Crystal record: Sr3AuIn3Ge2 (P-62m)

The starting structure is a calculated one from the Alexandria database (agm002373981).

We optimised the atoms and lattice with plane-wave r2SCAN in our DFT code, keeping the symmetry. For comparison we relaxed it with PBEsol (our DFT code) and the machine-learned potential PET-OMAD-S.

Computing times, on virtual CPUs of a shared AMD EPYC server
Method | k-points | One run
r2SCAN (our DFT code) | 5×5×7 | 63 s on 1 CPU
r2SCAN (VASP) | 5×5×7 | not given
PBEsol (our DFT code) | 5×5×7 | 38 s on 1 CPU
r2SCAN+SOC (our DFT code) | 5×5×7 | 59 s on 2 CPUs
HSE06 (our DFT code) | 5×5×7 | 62 s on 6 CPUs
PET-OMAD-S | n/a | under 1 s on 1 CPU
One run is the wall time to compute the 9-atom cell from scratch, at fixed geometry with those k-points, plus any analysis of its bands, orbitals and charges, which differs between methods.

The density of states is a broadened average over interpolated bands, and can be 20% or more from the value at the Fermi level itself.

{"space_group": "P-62m (No. 189)", "abc_angstrom": [7.613, 7.613, 4.676], "angles": [90, 90, 120], "sites": [["Ge", "2d", 0.3333, 0.6667, 0.5], ["Sr", "3f", 0, 0.5822, 0], ["In", "3g", 0, 0.2439, 0.5], ["Au", "1a", 0, 0, 0]]}

At 0 K, PBEsol finds no imaginary vibration at the zone centre.

Formation energy (eV/atom): r2SCAN gives −0.662, PBEsol gives −0.601, PET-OMAD-S gives −0.586
Volume per atom (Å³): r2SCAN gives 26.08, PBEsol gives 25.27, PET-OMAD-S gives 25.29
Bulk modulus (GPa): PBEsol gives 52, PET-OMAD-S gives 48
Density of states at E_F (states/eV per atom): r2SCAN gives 0.22, PBEsol gives 0.23
Shear modulus (GPa): PBEsol gives 36, PET-OMAD-S gives 33
Debye temperature from elasticity (K): PBEsol gives 257, PET-OMAD-S gives 244
Highest phonon at Γ (cm⁻¹): PBEsol gives 154, PET-OMAD-S gives 152

It has no band gap in r2SCAN. It has none in HSE06 either.